Relaxed structures: AlGeO3

In AlGeO3, every Ge atom was replaced by Sn or Pb. Each began in the structure of AlGeO3, and the atoms and the lattice relaxed within its symmetry.

AlGeO3 (P-31m), relaxed in MS-PBEl (VASP):
{"group": "P-31m", "cell": {"a": 4.851, "c": 5.813}, "sites": [["Al", "2c", "1/3", "2/3", 0], ["Ge", "2e", 0, 0, 0.2916], ["O", "6k", 0, 0.3441, 0.1804]]}

AlSnO3 (P-31m), relaxed in MS-PBEl (VASP):
{"group": "P-31m", "cell": {"a": 5.015, "c": 6.491}, "sites": [["Al", "2c", "1/3", "2/3", 0], ["O", "6k", 0, 0.3649, 0.1612], ["Sn", "2e", 0, 0, 0.2829]]}

AlSnO3 (P-31m), relaxed in LDA (CP2K):
{"group": "P-31m", "cell": {"a": 4.927, "c": 6.311}, "sites": [["Al", "2c", "1/3", "2/3", 0], ["O", "6k", 0, 0.3646, 0.164], ["Sn", "2e", 0, 0, 0.2845]]}

AlPbO3 (P-31m), relaxed in MS-PBEl (VASP):
{"group": "P-31m", "cell": {"a": 5.114, "c": 6.764}, "sites": [["Al", "2c", "1/3", "2/3", 0], ["O", "6k", 0, 0.3766, 0.1535], ["Pb", "2e", 0, 0, 0.2806]]}

AlPbO3 (P-31m), relaxed in LDA (CP2K):
{"group": "P-31m", "cell": {"a": 5.002, "c": 6.501}, "sites": [["Al", "2c", "1/3", "2/3", 0], ["O", "6k", 0, 0.3748, 0.1586], ["Pb", "2e", 0, 0, 0.2825]]}

AlSnO3 (P-31m), held on the lattice of AlGeO3, relaxed in r2SCAN (our DFT code):
{"group": "P-31m", "cell": {"a": 4.821, "c": 5.785}, "sites": [["Al", "2c", "1/3", "2/3", 0], ["O", "6k", 0, 0.3764, 0.1782], ["Sn", "2e", 0, 0, 0.286]]}

AlSnO3 (P-31m), held on the lattice of AlGeO3, relaxed in PBEsol (our DFT code):
{"group": "P-31m", "cell": {"a": 4.839, "c": 5.784}, "sites": [["Al", "2c", "1/3", "2/3", 0], ["O", "6k", 0, 0.3778, 0.1797], ["Sn", "2e", 0, 0, 0.2851]]}

AlSnO3 (P-31m), held on the lattice of AlGeO3, relaxed in MS-PBEl (VASP):
{"group": "P-31m", "cell": {"a": 4.851, "c": 5.813}, "sites": [["Al", "2c", "1/3", "2/3", 0], ["O", "6k", 0, 0.3781, 0.1791], ["Sn", "2e", 0, 0, 0.2856]]}

AlSnO3 (P-31m), held on the lattice of AlGeO3, relaxed in LDA (CP2K):
{"group": "P-31m", "cell": {"a": 4.778, "c": 5.693}, "sites": [["Al", "2c", "1/3", "2/3", 0], ["O", "6k", 0, 0.3755, 0.1803], ["Sn", "2e", 0, 0, 0.2876]]}
